Relaxed structures: Hg3Zn2Se5

In Hg3Zn2Se5, one Hg atom in 9 (site 2 of 3) was replaced by Ag, Cd or Bi. All runs used one cell of 30 atoms, in which the atoms and the lattice relaxed.

Hg3Zn2Se5 (Cm), relaxed in HISS:
{"group": "Cm", "cell": {"a": 7.273, "b": 4.196, "c": 17.394, "beta": 98.01}, "sites": [["Hg", "2a", 0.1032, 0.5, 0.8089], ["Hg", "2a", 0.1994, 0, 0.5984], ["Hg", "2a", 0.2955, 0.5, 0.3873], ["Se", "2a", 0.0521, 0.5, 0.6567], ["Se", "2a", 0.1483, 0, 0.4459], ["Se", "2a", 0.2447, 0.5, 0.2345], ["Se", "2a", 0.3503, 0, 0.0504], ["Se", "2a", 0.4557, 0.5, 0.8669], ["Zn", "2a", 0.0031, 0, 0.0084], ["Zn", "2a", 0.3976, 0, 0.1926]]}

Ag substituting for Hg (site 2 of 3) in Hg3Zn2Se5 (Cm), 1 in 9, spin-polarized, relaxed in r2SCAN:
30
Lattice="6.2731 -3.6231 0.004 6.2719 3.6211 0.0083 2.1074 1.2174 17.428" pbc="T T T"
Se 4.205 0.013 2.283
Se 8.343 0.011 2.286
Se 6.273 3.597 2.286
Hg 6.274 -1.253 3.379
Hg 10.417 -1.186 3.383
Hg 8.401 2.435 3.379
Se 6.273 -1.145 5.984
Se 4.236 2.383 5.984
Se 8.312 2.384 5.986
Hg 2.088 1.206 6.975
Ag 6.275 1.207 7.043
Hg 10.453 1.203 6.983
Se 8.375 -2.406 9.636
Se 6.286 1.215 9.611
Se 10.467 1.213 9.64
Hg 4.22 0.023 10.705
Hg 8.343 0.025 10.715
Hg 6.283 3.593 10.716
Se 4.198 0.01 13.363
Se 8.387 0.008 13.371
Se 12.565 0.015 13.375
Zn 6.291 -1.192 14.088
Zn 4.204 2.423 14.089
Zn 8.38 2.424 14.091
Se 6.288 -1.198 16.545
Se 4.198 2.423 16.545
Se 8.379 2.423 16.546
Zn 8.379 -2.406 17.271
Zn 6.287 1.215 17.273
Zn 10.47 1.214 17.275

Ag substituting for Hg (site 2 of 3) in Hg3Zn2Se5 (Cm), 1 in 9, spin-polarized, relaxed in PBEsol:
30
Lattice="6.2417 -3.606 0.0063 6.2396 3.6025 0.0123 2.1055 1.2153 17.2488" pbc="T T T"
Se 4.18 0.011 2.279
Se 8.308 0.008 2.284
Se 6.243 3.587 2.284
Hg 6.244 -1.234 3.348
Hg 8.349 2.418 3.35
Hg 10.376 -1.186 3.354
Se 6.246 -1.125 5.94
Se 4.23 2.367 5.94
Se 8.266 2.37 5.946
Hg 8.323 -2.401 6.903
Hg 10.405 1.198 6.909
Ag 6.25 1.205 6.965
Se 8.339 -2.393 9.54
Se 6.261 1.211 9.5
Se 10.421 1.207 9.546
Hg 4.202 0.022 10.582
Hg 8.308 0.024 10.595
Hg 6.257 3.577 10.595
Se 4.185 0.012 13.222
Se 8.35 0.011 13.232
Se 12.508 0.014 13.238
Zn 6.266 -1.185 13.936
Zn 4.188 2.413 13.936
Zn 8.343 2.413 13.941
Se 6.263 -1.19 16.384
Se 4.182 2.414 16.384
Se 8.342 2.413 16.39
Zn 8.342 -2.392 17.094
Zn 6.26 1.211 17.096
Zn 10.423 1.209 17.1

Ag substituting for Hg (site 2 of 3) in Hg3Zn2Se5 (Cm), 1 in 9, spin-polarized, relaxed in r2SCAN+D3(BJ)-ATM:
30
Lattice="6.2428 -3.606 0.0034 6.2415 3.6036 0.0069 2.0945 1.2094 17.3723" pbc="T T T"
Se 4.187 0.014 2.27
Se 8.301 0.012 2.272
Se 6.243 3.578 2.272
Hg 6.245 -1.249 3.369
Hg 10.365 -1.178 3.372
Hg 8.363 2.425 3.368
Se 6.243 -1.136 5.962
Se 4.219 2.369 5.962
Se 8.27 2.371 5.964
Hg 8.321 -2.404 6.959
Ag 6.246 1.203 7.029
Hg 10.403 1.197 6.962
Se 8.333 -2.398 9.601
Se 6.254 1.208 9.581
Se 10.415 1.205 9.605
Hg 4.198 0.02 10.678
Hg 8.304 0.02 10.686
Hg 6.251 3.576 10.686
Se 4.174 0.007 13.323
Se 8.343 0.005 13.329
Se 12.5 0.012 13.333
Zn 6.257 -1.189 14.042
Zn 4.18 2.409 14.042
Zn 8.335 2.409 14.044
Se 6.255 -1.195 16.49
Se 4.174 2.409 16.49
Se 8.335 2.409 16.491
Zn 8.335 -2.397 17.211
Zn 6.253 1.207 17.213
Zn 10.416 1.206 17.214

Cd substituting for Hg (site 2 of 3) in Hg3Zn2Se5 (Cm), 1 in 9, relaxed in r2SCAN:
30
Lattice="6.3086 -3.6425 0.001 6.3082 3.6418 0.0025 2.1076 1.2176 17.3989" pbc="T T T"
Se 4.209 0.001 2.274
Se 8.412 -0.001 2.277
Se 6.309 3.642 2.277
Hg 6.31 -1.217 3.324
Hg 10.514 -1.214 3.324
Hg 8.415 2.429 3.32
Se 6.311 -1.209 5.958
Se 4.211 2.427 5.958
Se 8.41 2.427 5.957
Hg 2.105 1.214 7.02
Cd 6.311 1.215 6.954
Hg 10.515 1.215 7.022
Se 6.312 1.218 9.597
Se 8.415 -2.424 9.653
Se 10.518 1.217 9.655
Hg 4.227 0.014 10.7
Hg 8.397 0.014 10.702
Hg 6.312 3.626 10.702
Se 4.211 0.004 13.348
Se 8.413 0.003 13.35
Se 6.312 3.643 13.35
Zn 6.312 -1.211 14.065
Zn 4.209 2.431 14.065
Zn 8.415 2.431 14.066
Se 6.311 -1.213 16.518
Se 4.207 2.43 16.518
Se 8.414 2.43 16.519
Zn 2.105 1.216 17.235
Zn 6.311 1.216 17.235
Zn 10.516 1.216 17.237

Cd substituting for Hg (site 2 of 3) in Hg3Zn2Se5 (Cm), 1 in 9, relaxed in PBEsol:
30
Lattice="6.2679 -3.6196 0.0016 6.2675 3.6188 0.0028 2.0951 1.2091 17.2697" pbc="T T T"
Se 4.178 0 2.268
Se 8.361 -0.001 2.27
Se 12.536 0.003 2.271
Hg 6.268 -1.203 3.298
Hg 4.181 2.412 3.298
Hg 8.356 2.412 3.297
Se 6.27 -1.197 5.916
Se 4.188 2.409 5.916
Se 8.353 2.41 5.916
Cd 6.27 1.207 6.923
Hg 2.09 1.207 6.957
Hg 10.447 1.207 6.96
Se 6.272 1.208 9.54
Se 2.094 1.208 9.573
Se 10.451 1.208 9.576
Hg 4.192 0.007 10.617
Hg 8.352 0.007 10.618
Hg 6.272 3.609 10.618
Se 4.185 0.003 13.246
Se 8.362 0.003 13.248
Se 6.273 3.62 13.248
Zn 6.273 -1.204 13.956
Zn 4.183 2.415 13.955
Zn 8.362 2.415 13.958
Se 6.272 -1.205 16.4
Se 4.182 2.415 16.4
Se 8.361 2.414 16.402
Zn 2.093 1.208 17.103
Zn 6.271 1.208 17.103
Zn 10.45 1.207 17.105

Cd substituting for Hg (site 2 of 3) in Hg3Zn2Se5 (Cm), 1 in 9, relaxed in r2SCAN+D3(BJ)-ATM:
30
Lattice="6.279 -3.6256 0.0014 6.2787 3.625 0.0027 2.0984 1.2115 17.3395" pbc="T T T"
Se 4.189 0.002 2.262
Se 8.372 0 2.265
Se 6.28 3.625 2.265
Hg 6.28 -1.211 3.313
Hg 10.464 -1.207 3.314
Hg 8.377 2.419 3.311
Se 6.281 -1.205 5.936
Se 4.19 2.417 5.936
Se 8.372 2.416 5.935
Cd 6.281 1.21 6.931
Hg 2.095 1.208 7
Hg 10.466 1.21 7.003
Se 2.098 1.212 9.62
Se 6.284 1.211 9.562
Se 10.47 1.211 9.623
Hg 4.209 0.013 10.669
Hg 8.359 0.014 10.671
Hg 6.284 3.606 10.671
Se 4.192 0.003 13.306
Se 8.375 0.003 13.307
Se 6.283 3.626 13.307
Zn 6.283 -1.207 14.017
Zn 4.19 2.419 14.017
Zn 8.376 2.419 14.018
Se 6.282 -1.208 16.461
Se 4.188 2.419 16.461
Se 8.375 2.419 16.462
Zn 2.096 1.21 17.173
Zn 6.282 1.21 17.172
Zn 10.467 1.209 17.175

Cd substituting for Hg (site 2 of 3) in Hg3Zn2Se5 (Cm), 1 in 9, relaxed in HISS:
30
Lattice="6.2917 -3.6319 0.0005 6.2922 3.6328 0.0008 2.0992 1.2118 17.2606" pbc="T T T"
Se 4.196 0.001 2.298
Se 8.39 0.002 2.299
Se 6.293 3.633 2.299
Hg 6.294 -1.211 3.301
Hg 10.487 -1.208 3.301
Hg 8.393 2.425 3.302
Se 6.293 -1.205 5.925
Se 4.2 2.419 5.925
Se 8.384 2.419 5.927
Hg 2.099 1.211 6.936
Cd 6.292 1.211 6.917
Hg 10.488 1.213 6.937
Se 6.293 1.211 9.547
Se 2.099 1.211 9.563
Se 10.488 1.212 9.564
Hg 4.202 0.004 10.58
Hg 8.386 0.005 10.58
Hg 6.295 3.627 10.58
Se 4.195 0 13.213
Se 8.389 0.001 13.213
Se 6.292 3.632 13.213
Zn 6.293 -1.21 13.939
Zn 4.196 2.422 13.939
Zn 8.39 2.422 13.94
Se 6.293 -1.21 16.393
Se 4.196 2.423 16.393
Se 8.39 2.423 16.393
Zn 2.099 1.212 17.115
Zn 6.293 1.212 17.115
Zn 10.488 1.212 17.115

Bi substituting for Hg (site 2 of 3) in Hg3Zn2Se5 (Cm), 1 in 9, relaxed in r2SCAN:
30
Lattice="6.2425 -3.6266 -0.2434 6.2131 3.5752 -0.4618 1.0869 0.6645 17.3631" pbc="T T T"
Se 8.469 -0.048 1.819
Se 6.44 -3.356 2.002
Se 4.38 0.008 2.038
Hg 8.443 2.429 2.584
Hg 4.501 2.478 2.884
Hg 6.482 -0.969 3.341
Se 4.539 2.555 5.577
Se 2.319 -0.901 5.745
Se 6.599 -1.082 5.902
Hg 10.561 1.407 6.524
Bi 6.671 1.559 6.96
Hg 2.664 1.454 7.333
Se 9.127 0.421 8.808
Se 6.957 -3.184 9.133
Se 4.69 0.437 9.133
Hg 6.927 -0.649 10.21
Hg 8.922 2.739 10.156
Hg 4.973 2.818 10.358
Se 7.172 -0.661 12.914
Se 5.085 2.945 12.977
Se 3.017 -0.653 13.207
Zn 9.275 -1.84 13.599
Zn 7.2 1.737 13.64
Zn 5.155 -1.825 13.836
Se 7.332 1.839 16.084
Se 5.249 -1.771 16.287
Se 3.191 1.834 16.291
Zn 9.431 0.62 16.736
Zn 7.381 -2.925 16.943
Zn 5.315 0.645 16.962

Bi substituting for Hg (site 2 of 3) in Hg3Zn2Se5 (Cm), 1 in 9, relaxed in PBEsol:
30
Lattice="6.1931 -3.5952 -0.2451 6.1698 3.5545 -0.4682 1.0573 0.6433 17.1761" pbc="T T T"
Se 8.42 -0.027 1.806
Se 6.392 -3.332 1.993
Se 4.341 0.015 2.03
Hg 8.389 2.429 2.598
Hg 4.471 2.464 2.879
Hg 6.443 -0.96 3.278
Se 4.518 2.55 5.536
Se 2.324 -0.889 5.721
Se 6.562 -1.089 5.83
Hg 10.515 1.404 6.465
Bi 6.641 1.526 6.933
Hg 2.641 1.456 7.214
Se 9.041 0.394 8.688
Se 6.863 -3.15 8.976
Se 4.611 0.408 8.987
Hg 8.815 2.718 10.01
Hg 6.859 -0.641 10.082
Hg 4.943 2.769 10.217
Se 7.083 -0.666 12.754
Se 5.019 2.909 12.816
Se 2.958 -0.662 13.049
Zn 9.172 -1.836 13.432
Zn 7.116 1.715 13.476
Zn 5.082 -1.825 13.67
Se 7.254 1.815 15.907
Se 5.184 -1.769 16.108
Se 3.142 1.81 16.113
Zn 9.341 0.611 16.549
Zn 7.3 -2.915 16.759
Zn 5.248 0.63 16.778

Bi substituting for Hg (site 2 of 3) in Hg3Zn2Se5 (Cm), 1 in 9, relaxed in r2SCAN+D3(BJ)-ATM:
30
Lattice="6.2109 -3.6069 -0.245 6.1824 3.5571 -0.4633 1.0736 0.6594 17.3022" pbc="T T T"
Se 8.438 -0.052 1.807
Se 6.416 -3.329 1.988
Se 4.369 0.008 2.026
Hg 8.408 2.417 2.569
Hg 4.498 2.466 2.883
Hg 6.463 -0.955 3.335
Se 4.503 2.545 5.557
Se 2.295 -0.888 5.718
Se 6.559 -1.078 5.883
Hg 10.495 1.409 6.503
Bi 6.63 1.553 6.939
Hg 2.642 1.448 7.311
Se 9.069 0.415 8.773
Se 6.902 -3.162 9.088
Se 4.653 0.423 9.09
Hg 8.857 2.726 10.119
Hg 6.884 -0.643 10.18
Hg 4.94 2.795 10.32
Se 7.13 -0.66 12.866
Se 5.054 2.926 12.928
Se 2.995 -0.652 13.159
Zn 9.223 -1.833 13.546
Zn 7.158 1.726 13.59
Zn 5.122 -1.819 13.783
Se 7.293 1.828 16.025
Se 5.218 -1.765 16.225
Se 3.171 1.821 16.231
Zn 9.38 0.614 16.672
Zn 7.339 -2.911 16.879
Zn 5.285 0.639 16.899
